Relaxed structures: TiNb2Mo3

In TiNb2Mo3, every Ti atom was replaced by Hf, Ta or W. Each began in the structure of TiNb2Mo3, and the atoms and the lattice relaxed within its symmetry.

TiNb2Mo3 (Amm2), relaxed in r2SCAN+SOC:
{"group": "Amm2", "cell": {"a": 3.181, "b": 4.603, "c": 13.485}, "sites": [["Mo", "2a", 0, 0, 0.3368], ["Mo", "2b", 0.5, 0, 0.4971], ["Mo", "2b", 0.5, 0, 0.8309], ["Nb", "2a", 0, 0, 0.6671], ["Nb", "2a", 0, 0, 0.9956], ["Ti", "2b", 0.5, 0, 0.1724]]}

TiNb2Mo3 (Amm2), relaxed in HSE06:
{"group": "Amm2", "cell": {"a": 3.169, "b": 4.611, "c": 13.357}, "sites": [["Mo", "2a", 0, 0, 0.3371], ["Mo", "2b", 0.5, 0, 0.4967], ["Mo", "2b", 0.5, 0, 0.8308], ["Nb", "2a", 0, 0, 0.667], ["Nb", "2a", 0, 0, 0.995], ["Ti", "2b", 0.5, 0, 0.1735]]}

TiNb2Mo3 (Amm2), relaxed in HSE12s:
{"group": "Amm2", "cell": {"a": 3.167, "b": 4.609, "c": 13.336}, "sites": [["Mo", "2a", 0, 0, 0.3373], ["Mo", "2b", 0.5, 0, 0.4965], ["Mo", "2b", 0.5, 0, 0.8306], ["Nb", "2a", 0, 0, 0.6669], ["Nb", "2a", 0, 0, 0.9948], ["Ti", "2b", 0.5, 0, 0.1738]]}

HfNb2Mo3 (Amm2), relaxed in PBEsol:
{"group": "Amm2", "cell": {"a": 3.194, "b": 4.667, "c": 13.513}, "sites": [["Hf", "2b", 0.5, 0, 0.1709], ["Mo", "2a", 0, 0, 0.341], ["Mo", "2b", 0.5, 0, 0.4964], ["Mo", "2b", 0.5, 0, 0.8327], ["Nb", "2a", 0, 0, 0.6674], ["Nb", "2a", 0, 0, 0.9917]]}

HfNb2Mo3 (Amm2), relaxed in r2SCAN+SOC:
{"group": "Amm2", "cell": {"a": 3.219, "b": 4.721, "c": 13.586}, "sites": [["Hf", "2b", 0.5, 0, 0.1714], ["Mo", "2a", 0, 0, 0.3416], ["Mo", "2b", 0.5, 0, 0.4961], ["Mo", "2b", 0.5, 0, 0.8324], ["Nb", "2a", 0, 0, 0.6674], ["Nb", "2a", 0, 0, 0.9911]]}

HfNb2Mo3 (Amm2), relaxed in HSE06:
{"group": "Amm2", "cell": {"a": 3.207, "b": 4.732, "c": 13.501}, "sites": [["Hf", "2b", 0.5, 0, 0.172], ["Mo", "2a", 0, 0, 0.3426], ["Mo", "2b", 0.5, 0, 0.4956], ["Mo", "2b", 0.5, 0, 0.8325], ["Nb", "2a", 0, 0, 0.6674], ["Nb", "2a", 0, 0, 0.9898]]}

HfNb2Mo3 (Amm2), relaxed in HSE12s:
{"group": "Amm2", "cell": {"a": 3.205, "b": 4.735, "c": 13.482}, "sites": [["Hf", "2b", 0.5, 0, 0.1722], ["Mo", "2a", 0, 0, 0.343], ["Mo", "2b", 0.5, 0, 0.4952], ["Mo", "2b", 0.5, 0, 0.8325], ["Nb", "2a", 0, 0, 0.6675], ["Nb", "2a", 0, 0, 0.9895]]}

TaNb2Mo3 (Amm2), relaxed in PBEsol:
{"group": "Amm2", "cell": {"a": 3.188, "b": 4.552, "c": 13.5}, "sites": [["Mo", "2a", 0, 0, 0.3364], ["Mo", "2b", 0.5, 0, 0.4972], ["Mo", "2b", 0.5, 0, 0.8329], ["Nb", "2a", 0, 0, 0.6674], ["Nb", "2a", 0, 0, 0.9961], ["Ta", "2b", 0.5, 0, 0.1699]]}

TaNb2Mo3 (Amm2), relaxed in r2SCAN+SOC:
{"group": "Amm2", "cell": {"a": 3.209, "b": 4.601, "c": 13.566}, "sites": [["Mo", "2a", 0, 0, 0.3367], ["Mo", "2b", 0.5, 0, 0.4971], ["Mo", "2b", 0.5, 0, 0.8326], ["Nb", "2a", 0, 0, 0.6674], ["Nb", "2a", 0, 0, 0.9958], ["Ta", "2b", 0.5, 0, 0.1704]]}

TaNb2Mo3 (Amm2), relaxed in HSE06:
{"group": "Amm2", "cell": {"a": 3.195, "b": 4.63, "c": 13.402}, "sites": [["Mo", "2a", 0, 0, 0.3374], ["Mo", "2b", 0.5, 0, 0.4965], ["Mo", "2b", 0.5, 0, 0.8326], ["Nb", "2a", 0, 0, 0.6675], ["Nb", "2a", 0, 0, 0.9952], ["Ta", "2b", 0.5, 0, 0.1708]]}

TaNb2Mo3 (Amm2), relaxed in HSE12s:
{"group": "Amm2", "cell": {"a": 3.192, "b": 4.629, "c": 13.381}, "sites": [["Mo", "2a", 0, 0, 0.3377], ["Mo", "2b", 0.5, 0, 0.4963], ["Mo", "2b", 0.5, 0, 0.8325], ["Nb", "2a", 0, 0, 0.6675], ["Nb", "2a", 0, 0, 0.9949], ["Ta", "2b", 0.5, 0, 0.1711]]}

WNb2Mo3 (Amm2), relaxed in PBEsol:
{"group": "Amm2", "cell": {"a": 3.176, "b": 4.505, "c": 13.448}, "sites": [["Mo", "2a", 0, 0, 0.3337], ["Mo", "2b", 0.5, 0, 0.4977], ["Mo", "2b", 0.5, 0, 0.8331], ["Nb", "2a", 0, 0, 0.6673], ["Nb", "2a", 0, 0, 0.9988], ["W", "2b", 0.5, 0, 0.1695]]}

WNb2Mo3 (Amm2), relaxed in r2SCAN+SOC:
{"group": "Amm2", "cell": {"a": 3.2, "b": 4.535, "c": 13.546}, "sites": [["Mo", "2a", 0, 0, 0.3336], ["Mo", "2b", 0.5, 0, 0.4976], ["Mo", "2b", 0.5, 0, 0.8329], ["Nb", "2a", 0, 0, 0.6673], ["Nb", "2a", 0, 0, 0.9989], ["W", "2b", 0.5, 0, 0.1698]]}

WNb2Mo3 (Amm2), relaxed in HSE06:
{"group": "Amm2", "cell": {"a": 3.184, "b": 4.519, "c": 13.475}, "sites": [["Mo", "2a", 0, 0, 0.3339], ["Mo", "2b", 0.5, 0, 0.4972], ["Mo", "2b", 0.5, 0, 0.8329], ["Nb", "2a", 0, 0, 0.6673], ["Nb", "2a", 0, 0, 0.9987], ["W", "2b", 0.5, 0, 0.1701]]}

WNb2Mo3 (Amm2), relaxed in HSE12s:
{"group": "Amm2", "cell": {"a": 3.181, "b": 4.516, "c": 13.453}, "sites": [["Mo", "2a", 0, 0, 0.3339], ["Mo", "2b", 0.5, 0, 0.497], ["Mo", "2b", 0.5, 0, 0.8328], ["Nb", "2a", 0, 0, 0.6672], ["Nb", "2a", 0, 0, 0.9986], ["W", "2b", 0.5, 0, 0.1703]]}

HfNb2Mo3 (Amm2), held on the lattice of TiNb2Mo3, relaxed in r2SCAN:
{"group": "Amm2", "cell": {"a": 3.182, "b": 4.602, "c": 13.478}, "sites": [["Hf", "2b", 0.5, 0, 0.1708], ["Mo", "2a", 0, 0, 0.3406], ["Mo", "2b", 0.5, 0, 0.4967], ["Mo", "2b", 0.5, 0, 0.8325], ["Nb", "2a", 0, 0, 0.6673], ["Nb", "2a", 0, 0, 0.9922]]}

HfNb2Mo3 (Amm2), held on the lattice of TiNb2Mo3, relaxed in PBEsol:
{"group": "Amm2", "cell": {"a": 3.157, "b": 4.554, "c": 13.391}, "sites": [["Hf", "2b", 0.5, 0, 0.1703], ["Mo", "2a", 0, 0, 0.3399], ["Mo", "2b", 0.5, 0, 0.4969], ["Mo", "2b", 0.5, 0, 0.8328], ["Nb", "2a", 0, 0, 0.6673], ["Nb", "2a", 0, 0, 0.9928]]}

HfNb2Mo3 (Amm2), held on the lattice of TiNb2Mo3, relaxed in r2SCAN+SOC:
{"group": "Amm2", "cell": {"a": 3.181, "b": 4.603, "c": 13.485}, "sites": [["Hf", "2b", 0.5, 0, 0.1708], ["Mo", "2a", 0, 0, 0.3405], ["Mo", "2b", 0.5, 0, 0.4967], ["Mo", "2b", 0.5, 0, 0.8324], ["Nb", "2a", 0, 0, 0.6673], ["Nb", "2a", 0, 0, 0.9923]]}

HfNb2Mo3 (Amm2), held on the lattice of TiNb2Mo3, relaxed in HSE06:
{"group": "Amm2", "cell": {"a": 3.169, "b": 4.61, "c": 13.357}, "sites": [["Hf", "2b", 0.5, 0, 0.1712], ["Mo", "2a", 0, 0, 0.3414], ["Mo", "2b", 0.5, 0, 0.4964], ["Mo", "2b", 0.5, 0, 0.8324], ["Nb", "2a", 0, 0, 0.6672], ["Nb", "2a", 0, 0, 0.9913]]}

HfNb2Mo3 (Amm2), held on the lattice of TiNb2Mo3, relaxed in HSE12s:
{"group": "Amm2", "cell": {"a": 3.168, "b": 4.609, "c": 13.335}, "sites": [["Hf", "2b", 0.5, 0, 0.1715], ["Mo", "2a", 0, 0, 0.3417], ["Mo", "2b", 0.5, 0, 0.4961], ["Mo", "2b", 0.5, 0, 0.8324], ["Nb", "2a", 0, 0, 0.6673], ["Nb", "2a", 0, 0, 0.991]]}
